Relaxed structures: ZrTi3N4

In ZrTi3N4, every Ti atom was replaced by V, Cr, Mo or Hf. Each began in the structure of ZrTi3N4, and the atoms and the lattice relaxed within its symmetry.

ZrHf3N4 (Cmmm), relaxed in PBE (VASP):
{"group": "Cmmm", "cell": {"a": 6.44, "b": 9.106, "c": 3.215}, "sites": [["Hf", "2d", 0, 0, 0.5], ["Hf", "4e", 0.25, 0.25, 0], ["N", "4g", 0.2428, 0, 0], ["N", "4j", 0, 0.2462, 0.5], ["Zr", "2c", 0, 0.5, 0.5]]}

ZrHf3N4 (Cmmm), held on the lattice of ZrTi3N4, relaxed in PBE (VASP):
{"group": "Cmmm", "cell": {"a": 6.147, "b": 8.689, "c": 3.078}, "sites": [["Hf", "2d", 0, 0, 0.5], ["Hf", "4e", 0.25, 0.25, 0], ["N", "4g", 0.2447, 0, 0], ["N", "4j", 0, 0.2472, 0.5], ["Zr", "2c", 0, 0.5, 0.5]]}
